Relaxed structures: CdHgTe2

A uniaxial stress strained CdHgTe2 along [11-20]. Positive strain is tensile. The atoms and the rest of the lattice relaxed, so that the only stress is the imposed one.

CdHgTe2 (P3m1), -0.5% uniaxial strain along [11-20], relaxed in PBEsol:
{"group": "Cm", "cell": {"a": 7.976, "b": 4.57, "c": 7.532, "beta": 90.02}, "sites": [["Cd", "2a", 0.0001, 0, 0.0003], ["Hg", "2a", 0.1666, 0.5, 0.4992], ["Te", "2a", 0.1679, 0.5, 0.1245], ["Te", "2a", 0.4988, 0.5, 0.626]]}

CdHgTe2 (P3m1), +0.5% uniaxial strain along [11-20], relaxed in PBEsol:
{"group": "Cm", "cell": {"a": 7.933, "b": 4.616, "c": 7.518, "beta": 90.02}, "sites": [["Cd", "2a", 0.0001, 0, 0.0007], ["Hg", "2a", 0.3332, 0, 0.4997], ["Te", "2a", 0.3346, 0, 0.1241], ["Te", "2a", 0.4987, 0.5, 0.6255]]}

CdHgTe2 (P3m1), +1% uniaxial strain along [11-20], relaxed in PBEsol:
{"group": "Cm", "cell": {"a": 7.913, "b": 4.639, "c": 7.511, "beta": 90.04}, "sites": [["Cd", "2a", 0.0004, 0, 0.0009], ["Hg", "2a", 0.3329, 0, 0.4999], ["Te", "2a", 0.3359, 0, 0.1238], ["Te", "2a", 0.4974, 0.5, 0.6253]]}

CdHgTe2 (P3m1), +1% uniaxial strain along [11-20], other dimensions held, relaxed in PBEsol:
{"group": "Cm", "cell": {"a": 7.955, "b": 4.639, "c": 7.525, "beta": 90.0}, "sites": [["Cd", "2a", 0.0003, 0, 0.999], ["Hg", "2a", 0.3331, 0, 0.5], ["Te", "2a", 0.335, 0, 0.8762], ["Te", "2a", 0.4983, 0.5, 0.3748]]}
